Relaxed structures: MgCdZnSe3

In MgCdZnSe3, one Se atom in 12 (next to 1 Cd and 3 Mg) was replaced by P, As or I. All runs used one cell of 24 atoms, in which the atoms and the lattice relaxed.

MgCdZnSe3 (P3m1), relaxed in r2SCAN+D3(BJ):
{"group": "P3m1", "cell": {"a": 4.155, "c": 10.224}, "sites": [["Cd", "1c", "2/3", "1/3", 0.3327], ["Mg", "1b", "1/3", "2/3", 0.6732], ["Se", "1a", 0, 0, 0.234], ["Se", "1b", "1/3", "2/3", 0.9242], ["Se", "1c", "2/3", "1/3", 0.5901], ["Zn", "1a", 0, 0, 0.9958]]}

P substituting for Se (next to 1 Cd and 3 Mg) in MgCdZnSe3 (P3m1), 1 in 12, spin-polarized, relaxed in r2SCAN:
{"group": "P3m1", "cell": {"a": 8.297, "c": 10.351}, "sites": [["Cd", "1a", 0, 0, 0.6488], ["Cd", "3d", 0.0028, 0.5014, 0.6678], ["Mg", "1b", "1/3", "2/3", 0.327], ["Mg", "3d", 0.3276, 0.1638, 0.3269], ["P", "1a", 0, 0, 0.4113], ["Se", "1b", "1/3", "2/3", 0.0766], ["Se", "1c", "2/3", "1/3", 0.7659], ["Se", "3d", 0, 0.5, 0.4127], ["Se", "3d", 0.1642, 0.3284, 0.7677], ["Se", "3d", 0.3344, 0.1672, 0.0767], ["Zn", "1c", "2/3", "1/3", 0.0023], ["Zn", "3d", 0.1661, 0.3323, 0.0042]]}

P substituting for Se (next to 1 Cd and 3 Mg) in MgCdZnSe3 (P3m1), 1 in 12, spin-polarized, relaxed in PBEsol:
{"group": "P3m1", "cell": {"a": 8.247, "c": 10.294}, "sites": [["Cd", "1a", 0, 0, 0.6485], ["Cd", "3d", 0.0031, 0.5016, 0.6679], ["Mg", "1b", "1/3", "2/3", 0.3272], ["Mg", "3d", 0.3264, 0.1632, 0.3272], ["P", "1a", 0, 0, 0.412], ["Se", "1b", "1/3", "2/3", 0.0755], ["Se", "1c", "2/3", "1/3", 0.7652], ["Se", "3d", 0.164, 0.3279, 0.7675], ["Se", "3d", 0.3347, 0.1673, 0.0756], ["Se", "3d", 0.5002, 0.0004, 0.4142], ["Zn", "1c", "2/3", "1/3", 0.0018], ["Zn", "3d", 0.1661, 0.3322, 0.0042]]}

P substituting for Se (next to 1 Cd and 3 Mg) in MgCdZnSe3 (P3m1), 1 in 12, spin-polarized, relaxed in r2SCAN+D3(BJ):
{"group": "P3m1", "cell": {"a": 8.245, "c": 10.299}, "sites": [["Cd", "1a", 0, 0, 0.6482], ["Cd", "3d", 0.003, 0.5015, 0.6674], ["Mg", "1b", "1/3", "2/3", 0.3268], ["Mg", "3d", 0.3277, 0.1638, 0.3268], ["P", "1a", 0, 0, 0.4107], ["Se", "1b", "1/3", "2/3", 0.0767], ["Se", "1c", "2/3", "1/3", 0.766], ["Se", "3d", 0.164, 0.3281, 0.7681], ["Se", "3d", 0.3346, 0.1673, 0.0768], ["Se", "3d", 0.5, 0, 0.4126], ["Zn", "1c", "2/3", "1/3", 0.0024], ["Zn", "3d", 0.1661, 0.3322, 0.0047]]}

As substituting for Se (next to 1 Cd and 3 Mg) in MgCdZnSe3 (P3m1), 1 in 12, spin-polarized, relaxed in r2SCAN:
{"group": "P3m1", "cell": {"a": 8.321, "c": 10.382}, "sites": [["As", "1a", 0, 0, 0.4134], ["Cd", "1a", 0, 0, 0.6586], ["Cd", "3d", 0.0027, 0.5014, 0.6684], ["Mg", "1b", "1/3", "2/3", 0.3271], ["Mg", "3d", 0.3354, 0.1677, 0.3235], ["Se", "1b", "1/3", "2/3", 0.0781], ["Se", "1c", "2/3", "1/3", 0.7642], ["Se", "3d", 0.0006, 0.5003, 0.413], ["Se", "3d", 0.1657, 0.3313, 0.7689], ["Se", "3d", 0.3352, 0.1676, 0.0749], ["Zn", "1c", "2/3", "1/3", 0.9997], ["Zn", "3d", 0.1669, 0.3338, 0.0043]]}

As substituting for Se (next to 1 Cd and 3 Mg) in MgCdZnSe3 (P3m1), 1 in 12, spin-polarized, relaxed in PBEsol:
{"group": "P3m1", "cell": {"a": 8.272, "c": 10.328}, "sites": [["As", "1a", 0, 0, 0.4147], ["Cd", "1a", 0, 0, 0.6592], ["Cd", "3d", 0.0028, 0.5014, 0.6689], ["Mg", "1b", "1/3", "2/3", 0.3271], ["Mg", "3d", 0.335, 0.1675, 0.3232], ["Se", "1b", "1/3", "2/3", 0.0771], ["Se", "1c", "2/3", "1/3", 0.7636], ["Se", "3d", 0.0005, 0.5002, 0.4148], ["Se", "3d", 0.1656, 0.3312, 0.7686], ["Se", "3d", 0.3353, 0.1676, 0.0734], ["Zn", "1c", "2/3", "1/3", 0.999], ["Zn", "3d", 0.1669, 0.3338, 0.0041]]}

As substituting for Se (next to 1 Cd and 3 Mg) in MgCdZnSe3 (P3m1), 1 in 12, spin-polarized, relaxed in r2SCAN+D3(BJ):
{"group": "P3m1", "cell": {"a": 8.269, "c": 10.332}, "sites": [["As", "1a", 0, 0, 0.4129], ["Cd", "1a", 0, 0, 0.658], ["Cd", "3d", 0.0029, 0.5015, 0.668], ["Mg", "1b", "1/3", "2/3", 0.327], ["Mg", "3d", 0.3354, 0.1677, 0.3234], ["Se", "1b", "1/3", "2/3", 0.0782], ["Se", "1c", "2/3", "1/3", 0.7643], ["Se", "3d", 0.0005, 0.5003, 0.413], ["Se", "3d", 0.1656, 0.3311, 0.7693], ["Se", "3d", 0.3353, 0.1676, 0.0749], ["Zn", "1c", "2/3", "1/3", 0.9997], ["Zn", "3d", 0.1668, 0.3337, 0.0048]]}

I substituting for Se (next to 1 Cd and 3 Mg) in MgCdZnSe3 (P3m1), 1 in 12, relaxed in r2SCAN:
{"group": "P3m1", "cell": {"a": 8.488, "c": 10.426}, "sites": [["Cd", "1a", 0, 0, 0.7276], ["Cd", "3d", 0.5026, 0.0051, 0.6668], ["I", "1a", 0, 0, 0.4182], ["Mg", "1b", "1/3", "2/3", 0.3241], ["Mg", "3d", 0.3636, 0.1818, 0.3117], ["Se", "1b", "1/3", "2/3", 0.0781], ["Se", "1c", "2/3", "1/3", 0.7646], ["Se", "3d", 0.001, 0.5005, 0.4081], ["Se", "3d", 0.1728, 0.3456, 0.7673], ["Se", "3d", 0.3327, 0.1663, 0.0691], ["Zn", "1c", "2/3", "1/3", 0.0023], ["Zn", "3d", 0.1695, 0.3391, 0.0053]]}

I substituting for Se (next to 1 Cd and 3 Mg) in MgCdZnSe3 (P3m1), 1 in 12, relaxed in PBEsol:
{"group": "P3m1", "cell": {"a": 8.432, "c": 10.366}, "sites": [["Cd", "1a", 0, 0, 0.7228], ["Cd", "3d", 0.5027, 0.0054, 0.6679], ["I", "1a", 0, 0, 0.42], ["Mg", "1b", "1/3", "2/3", 0.3239], ["Mg", "3d", 0.3642, 0.1821, 0.3117], ["Se", "1b", "1/3", "2/3", 0.0765], ["Se", "1c", "2/3", "1/3", 0.7652], ["Se", "3d", 0.0016, 0.5008, 0.4109], ["Se", "3d", 0.1726, 0.3452, 0.7666], ["Se", "3d", 0.3324, 0.1662, 0.0675], ["Zn", "1c", "2/3", "1/3", 0.0031], ["Zn", "3d", 0.1693, 0.3386, 0.0048]]}

I substituting for Se (next to 1 Cd and 3 Mg) in MgCdZnSe3 (P3m1), 1 in 12, relaxed in r2SCAN+D3(BJ):
{"group": "P3m1", "cell": {"a": 8.438, "c": 10.366}, "sites": [["Cd", "1a", 0, 0, 0.7274], ["Cd", "3d", 0.5028, 0.0057, 0.6663], ["I", "1a", 0, 0, 0.4195], ["Mg", "1b", "1/3", "2/3", 0.3241], ["Mg", "3d", 0.363, 0.1815, 0.3117], ["Se", "1b", "1/3", "2/3", 0.0781], ["Se", "1c", "2/3", "1/3", 0.7656], ["Se", "3d", 0.0012, 0.5006, 0.408], ["Se", "3d", 0.1731, 0.3461, 0.7671], ["Se", "3d", 0.3321, 0.1661, 0.0688], ["Zn", "1c", "2/3", "1/3", 0.0036], ["Zn", "3d", 0.1695, 0.3391, 0.0054]]}
